Magnetic moments of PbCoF4 (I4/mcm)

The starting structure is that of PbPdF4 (I4/mcm), with Pd replaced by Co.

VASP relaxed the atoms and the lattice in PBE+U, with PBE PAW potentials (F, Co, Pb_d), a 520 eV cutoff, Gaussian smearing of 0.05 eV, U = 3.32 eV on Co d and 5×5×5 k-points along the computed cell's own vectors. r2SCAN was run once at that geometry, with no U, from the same starting spins. The spins are collinear and spin–orbit coupling is left out, so no moment has an orbital part. An atom's moment is the part within a sphere round it, so the atoms' moments needn't add up to the cell's. In a test, such moments on V to Ni lay typically 0.2 to 0.4 μB from measured ordered moments. In a test, a search of spin orders like the one below ended with antiparallel spins for three in four known antiferromagnets, and with parallel ones for seven in eight ferromagnets.

Computing times, on virtual CPUs of a shared Intel Xeon server
Method | k-points | Work | Runs | Total CPU time
PBE+U (VASP) | 5×5×5 | 1 cell of 12 atoms, relaxed | 5 | 4.3 h
r2SCAN (VASP) | 5×5×5 | 1 cell of 12 atoms, fixed geometry | 1 | 93 min
A total includes any relaxation, mostly from another method's geometry, and further runs for band edges, spin states, other properties or references, whose cells and meshes can differ.

A machine-learned potential finds that the relaxed structure, once disturbed, distorts and gains about 33 meV per atom or more. The PBE+U formation energy is against the pure elements, each relaxed by the same method but with no U on Co. It includes the fitted corrections of Wang et al. (2021) that the Materials Project uses: −0.462 eV for each F and −1.638 eV for each Co. In a test on known compounds, such values lay typically 0.05 eV per atom from measured enthalpies, and over 0.18 in one case of ten. It doesn't show whether the crystal is stable against other compounds.

Property | Method and value
Net spin moment of the 12-atom cell | PBE+U gives 6.00 μB, r2SCAN gives 6.00 μB
Formation energy | PBE+U gives −2.468 eV/atom
Volume | PBE+U gives 15.50 Å³ per atom

In PBE+U the state given has parallel spins, and a gap at the computed k-points. Its spins started with sizes of 4 μB on Co. The crystal was first relaxed from a start with parallel spins, and two other patterns of signs were then tried at that geometry. The first state is the one given. The nearest other had antiparallel spins that cancel, and lay within 1 meV per atom of Co of it, above or below. So small a difference leaves the true order open. The relaxation kept the symmetry of the atoms and their starting spins. Any distortions of under 0.02 Å were then averaged out.

The crystal is tetragonal (I4/mcm). Its 12-atom cell in extended XYZ format, in Å:
12
Lattice="-2.8848 2.8848 5.5861 2.8848 -2.8848 5.5861 2.8848 2.8848 -5.5861" pbc="T T T"
F -1.025 1.86 6.935
F -1.025 1.86 4.237
F 3.91 1.025 -1.349
F 1.86 1.025 4.237
F 3.91 1.025 1.349
F 1.86 1.025 6.935
F 1.025 1.86 1.349
F 1.025 1.86 -1.349
Co 0 2.885 0
Co 2.885 0 0
Pb 0 0 2.793
Pb 0 0 8.379

Spin moments in μB, in the same order of atoms:
PBE+U: 0.04 0.04 0.04 0.04 0.04 0.04 0.04 0.04 2.78 2.78 0.01 0.01
r2SCAN: 0.04 0.04 0.04 0.04 0.04 0.04 0.04 0.04 2.76 2.76 0.01 0.01